CuCo4AlSe8 (F-43m)

The starting structure is that of NiCo2S4 (Fd-3m), with S replaced by Se and Ni replaced by equal parts of Cu and Al in one ordered arrangement.

How was it computed?
The geometry is from PBE (GPAW, 650 eV cutoff) under symmetry constraints. Values from the machine-learned potential SevenNet-l3i5 follow a separate relaxation.

Computing times, on virtual CPUs of a shared server
Method | k-points | One run
PBE (GPAW) | 5×5×5 | 3.3 min on 8 CPUs
mBJ (VASP) | 5×5×5 | not given
HSE06 (VASP) | 3×3×3 | not given
SevenNet-l3i5 | n/a | 1 s on 1 CPU
One run is the wall time to compute the 14-atom cell from scratch, at fixed geometry with those k-points, plus any analysis of its bands, orbitals and charges, which differs between methods.

The properties listed below are for a state with no moment on Co.

Where are the atoms?
The crystal is cubic (F-43m). Its primitive cell in extended XYZ format, in Å:
14
Lattice="0 5.0711 5.0711 5.0711 0 5.0711 5.0711 5.0711 0" pbc="T T T"
Al 7.607 7.607 7.607
Co 3.776 6.367 6.367
Co 3.776 3.776 3.776
Co 6.367 3.776 6.367
Co 6.367 6.367 3.776
Cu 0 0 0
Se 6.199 3.943 3.943
Se 1.416 1.416 1.416
Se 3.655 1.416 3.655
Se 3.655 3.655 1.416
Se 3.943 6.199 3.943
Se 3.943 3.943 6.199
Se 1.416 3.655 3.655
Se 6.199 6.199 6.199

Al has 4 Se at 2.44 Å; Co has 6 Se at 2.37 to 2.44 Å; Cu has 4 Se at 2.45 Å.

What does the calculation predict?
Formation energy (eV/atom): PBE gives −0.376, SevenNet-l3i5 gives −0.363
Bulk modulus (GPa): SevenNet-l3i5 gives 84

What is known of its stability?
At 0 K, SevenNet-l3i5 finds no imaginary vibration at the zone centre.